Relaxed structures: TiMoS4

Biaxial strain was applied to TiMoS4 in the (0001) plane. Positive strain is tensile. The atoms and the rest of the lattice relaxed, so that the only stress is the imposed one.

TiMoS4 (P-6m2), -3% biaxial strain in the (0001) plane, relaxed in r2SCAN+D3(BJ) (VASP):
{"group": "P-6m2", "cell": {"a": 3.146, "c": 12.281}, "sites": [["Mo", "1c", "1/3", "2/3", 0], ["S", "2g", 0, 0, 0.127], ["S", "2h", "1/3", "2/3", 0.3746], ["Ti", "1b", 0, 0, 0.5]]}

TiMoS4 (P-6m2), -1.5% biaxial strain in the (0001) plane, relaxed in r2SCAN+D3(BJ) (VASP):
{"group": "P-6m2", "cell": {"a": 3.195, "c": 12.207}, "sites": [["Mo", "1c", "1/3", "2/3", 0], ["S", "2g", 0, 0, 0.1264], ["S", "2h", "1/3", "2/3", 0.3749], ["Ti", "1b", 0, 0, 0.5]]}

TiMoS4 (P-6m2), +1.5% biaxial strain in the (0001) plane, relaxed in r2SCAN+D3(BJ) (VASP):
{"group": "P-6m2", "cell": {"a": 3.292, "c": 12.072}, "sites": [["Mo", "1c", "1/3", "2/3", 0], ["S", "2g", 0, 0, 0.1254], ["S", "2h", "1/3", "2/3", 0.3755], ["Ti", "1b", 0, 0, 0.5]]}

TiMoS4 (P-6m2), +1.5% biaxial strain in the (0001) plane, relaxed in PBE+D3(BJ) (GPAW):
{"group": "P-6m2", "cell": {"a": 3.269, "c": 11.793}, "sites": [["Mo", "1c", "1/3", "2/3", 0], ["S", "2g", 0, 0, 0.1293], ["S", "2h", "1/3", "2/3", 0.3716], ["Ti", "1b", 0, 0, 0.5]]}

TiMoS4 (P-6m2), +3% biaxial strain in the (0001) plane, relaxed in r2SCAN+D3(BJ) (VASP):
{"group": "P-6m2", "cell": {"a": 3.341, "c": 12.005}, "sites": [["Mo", "1c", "1/3", "2/3", 0], ["S", "2g", 0, 0, 0.125], ["S", "2h", "1/3", "2/3", 0.3758], ["Ti", "1b", 0, 0, 0.5]]}

TiMoS4 (P-6m2), +3% biaxial strain in the (0001) plane, relaxed in PBE+D3(BJ) (GPAW):
{"group": "P-6m2", "cell": {"a": 3.318, "c": 11.711}, "sites": [["Mo", "1c", "1/3", "2/3", 0], ["S", "2g", 0, 0, 0.129], ["S", "2h", "1/3", "2/3", 0.3718], ["Ti", "1b", 0, 0, 0.5]]}

TiMoS4 (P-6m2), +3% biaxial strain in the (0001) plane, other dimensions held, relaxed in r2SCAN+D3(BJ) (VASP):
{"group": "P-6m2", "cell": {"a": 3.341, "c": 12.139}, "sites": [["Mo", "1c", "1/3", "2/3", 0], ["S", "2g", 0, 0, 0.1237], ["S", "2h", "1/3", "2/3", 0.377], ["Ti", "1b", 0, 0, 0.5]]}

TiMoS4 (P-6m2), +3% biaxial strain in the (0001) plane, other dimensions held, relaxed in PBE+D3(BJ) (GPAW):
{"group": "P-6m2", "cell": {"a": 3.318, "c": 11.85}, "sites": [["Mo", "1c", "1/3", "2/3", 0], ["S", "2g", 0, 0, 0.1276], ["S", "2h", "1/3", "2/3", 0.3731], ["Ti", "1b", 0, 0, 0.5]]}
